Relaxed structures: Mg3Y3PdCuAl

One point defect at a time was put into Mg3Y3PdCuAl: Al-on-Mg antisite; Pd-on-Mg antisite; Y vacancy. The perfect cell has 27 atoms. Its lattice was held, and the atoms relaxed.

Mg3Y3PdCuAl (P3), relaxed in r2SCAN:
{"group": "P3", "cell": {"a": 7.559, "c": 4.046}, "sites": [["Al", "1c", "2/3", "1/3", 0.5001], ["Cu", "1b", "1/3", "2/3", 0.9998], ["Mg", "3d", 0.0909, 0.4282, 0.4999], ["Pd", "1a", 0, 0, 0.5003], ["Y", "3d", 0.3171, 0.2482, 0]]}

Mg3Y3PdCuAl (P3), relaxed in PBEsol:
{"group": "P3", "cell": {"a": 7.519, "c": 3.978}, "sites": [["Al", "1c", "2/3", "1/3", 0.5], ["Cu", "1b", "1/3", "2/3", 0.0001], ["Mg", "3d", 0.0893, 0.6629, 0.5001], ["Pd", "1a", 0, 0, 0.4998], ["Y", "3d", 0.3155, 0.0672, 0]]}

A neutral Al-on-Mg antisite in Mg3Y3PdCuAl (P3), 27-atom cell, relaxed in r2SCAN:
27
Lattice="-3.7795 -6.5463 4.0462 7.559 0 4.0462 -3.7795 6.5463 4.0462" pbc="T T T"
Pd 0.002 -0.033 2.028
Y -2.18 0.445 4.048
Y 5.451 0.42 4.045
Y 1.413 1.625 4.038
Y -3.081 4.468 3.992
Y -2.28 -4.961 4.062
Cu -3.799 -2.083 4.117
Y 0.653 -2.113 4.061
Mg 2.893 -0.607 6.001
Al 3.77 2.178 6.015
Mg -0.935 2.806 6.036
Mg 1.805 4.341 6.016
Al -0.003 -4.366 6.136
Mg -4.71 -3.739 6.052
Mg 2.87 -3.745 6.118
Mg -1.967 -2.175 6.102
Mg 5.588 -2.227 6.089
Al -4.66 -0.567 6.077
Pd 0.006 -0.003 6.063
Al -3.803 2.136 6.06
Mg -0.897 5.935 6.128
Cu -3.843 -2.081 8.025
Y 0.732 -2.03 8.131
Y -2.154 0.476 8.091
Y 1.482 1.588 8.086
Cu 0.02 4.305 8.086
Pd 0.069 0.007 10.12

A neutral Al-on-Mg antisite in Mg3Y3PdCuAl (P3), 27-atom cell, relaxed in PBEsol:
27
Lattice="-3.7593 -6.5113 3.9776 7.5185 0 3.9776 -3.7593 6.5113 3.9776" pbc="T T T"
Pd 0 -0.033 1.997
Y -3.062 4.452 3.926
Y -2.277 -4.937 3.998
Cu -3.781 -2.066 4.049
Y 0.657 -2.093 3.996
Y -2.166 0.435 3.981
Y 5.43 0.4 3.975
Y 1.392 1.615 3.968
Mg -4.692 -3.735 5.946
Mg 2.871 -0.593 5.899
Al 3.751 2.167 5.898
Mg -0.935 2.78 5.935
Mg 1.809 4.318 5.907
Al 0 -4.343 6.043
Mg 2.854 -3.738 6.017
Mg -1.942 -2.166 6.001
Mg 5.571 -2.215 5.991
Al -4.648 -0.55 5.976
Pd 0 -0.001 5.959
Al -3.782 2.129 5.96
Mg -0.899 5.913 6.023
Cu -3.827 -2.07 7.889
Y 1.467 1.582 7.944
Cu 0.026 4.282 7.949
Y 0.736 -2.003 7.988
Y -2.138 0.466 7.955
Pd 0.067 0.007 9.946

A neutral Pd-on-Mg antisite in Mg3Y3PdCuAl (P3), 27-atom cell, relaxed in r2SCAN:
27
Lattice="-3.7795 -6.5463 4.0462 7.559 0 4.0462 -3.7795 6.5463 4.0462" pbc="T T T"
Pd 0.017 -0.01 2.016
Mg 2.889 -0.597 2.099
Y -2.234 -4.979 3.983
Y 0.629 -2.11 4.039
Y -3.01 4.523 3.963
Cu -3.759 -2.163 4.062
Y -2.209 0.389 4.075
Y 5.435 0.456 4.072
Y 1.423 1.623 4.07
Mg 5.602 -2.222 6.037
Mg 2.891 -0.616 6.01
Al -3.8 2.15 5.983
Al -0.001 -4.342 6.137
Mg -4.682 -3.707 6.066
Mg 2.851 -3.742 6.087
Mg -1.99 -2.2 6.105
Pd -4.539 -0.451 6.056
Pd 0.002 -0.028 6.086
Al 3.778 2.187 6.088
Mg -0.936 2.791 6.057
Mg 1.805 4.33 6.062
Y -2.244 0.44 8.038
Cu -3.816 -2.13 8.08
Y 1.476 1.541 8.129
Cu -0.008 4.322 8.086
Y 0.761 -2.03 8.185
Pd -0.11 0.032 10.107

A neutral Pd-on-Mg antisite in Mg3Y3PdCuAl (P3), 27-atom cell, relaxed in PBEsol:
27
Lattice="-3.7593 -6.5113 3.9776 7.5185 0 3.9776 -3.7593 6.5113 3.9776" pbc="T T T"
Pd 0.018 -0.015 1.984
Mg 2.865 -0.583 2.07
Y -2.222 -4.956 3.917
Y -2.98 4.517 3.883
Cu -3.735 -2.148 3.998
Y 0.633 -2.1 3.973
Y -2.189 0.372 4.003
Y 5.413 0.44 4.006
Y 1.4 1.606 4.005
Mg 5.586 -2.213 5.932
Mg 2.87 -0.604 5.908
Pd -4.556 -0.444 5.948
Al -3.783 2.134 5.861
Mg -0.938 2.765 5.945
Mg -4.656 -3.709 5.963
Mg 2.834 -3.735 5.993
Mg -1.966 -2.183 6.012
Pd -0.001 -0.032 5.984
Al 3.758 2.177 5.978
Mg 1.807 4.312 5.951
Al -0.002 -4.312 6.059
Cu -3.803 -2.106 7.939
Y -2.235 0.44 7.901
Cu -0.011 4.293 7.948
Y 1.452 1.535 7.983
Y 0.783 -1.995 8.059
Pd -0.102 0.035 9.934

A neutral Y vacancy in Mg3Y3PdCuAl (P3), 27-atom cell, relaxed in r2SCAN:
26
Lattice="-3.7795 -6.5463 4.0462 7.559 0 4.0462 -3.7795 6.5463 4.0462" pbc="T T T"
Pd -0.086 0.073 2.01
Mg -1.869 -2.123 2.262
Y 5.399 0.53 3.931
Y 1.475 1.73 3.916
Y -2.484 -4.996 4.027
Cu -0.071 4.249 4.095
Y -3.154 4.362 4.075
Y -2.173 0.642 4.159
Al -0.007 -4.32 5.683
Mg -1.912 -2.185 5.825
Mg 2.812 -3.69 5.87
Mg 2.842 -0.597 5.918
Mg -4.761 -3.726 6.024
Al 3.739 2.152 6.022
Mg -4.662 -0.654 6.147
Pd 0.024 0.078 6.116
Mg 1.833 4.273 6.053
Mg -0.971 5.877 6.147
Mg -0.875 2.803 6.319
Al -3.733 2.266 6.513
Y 0.652 -2.141 8.019
Cu 3.633 -2.133 8.021
Y -2.099 0.253 8.102
Y 1.61 1.602 8.22
Cu 0.355 4.402 8.162
Pd 0.022 -0.107 10.094

A neutral Y vacancy in Mg3Y3PdCuAl (P3), 27-atom cell, relaxed in PBEsol:
26
Lattice="-3.7593 -6.5113 3.9776 7.5185 0 3.9776 -3.7593 6.5113 3.9776" pbc="T T T"
Pd -0.083 0.074 2
Mg 2.771 -0.668 2.1
Mg -1.83 -2.108 2.254
Y 5.386 0.505 3.873
Y 1.44 1.735 3.855
Y -2.483 -4.971 3.966
Cu -0.073 4.239 4.027
Y -3.138 4.346 4.011
Y -2.167 0.642 4.084
Al -0.01 -4.317 5.597
Mg -1.882 -2.164 5.712
Mg 2.798 -3.694 5.774
Mg 2.796 -0.599 5.781
Mg -4.742 -3.706 5.915
Al 3.721 2.142 5.901
Mg 1.842 4.26 5.935
Mg -4.648 -0.636 6.045
Pd 0.019 0.08 5.988
Mg -0.874 2.784 6.216
Al -3.715 2.25 6.416
Y 0.656 -2.11 7.871
Cu 3.605 -2.114 7.879
Y -2.079 0.248 7.959
Cu 0.383 4.361 8.035
Y 1.601 1.59 8.069
Pd 0.025 -0.103 9.919
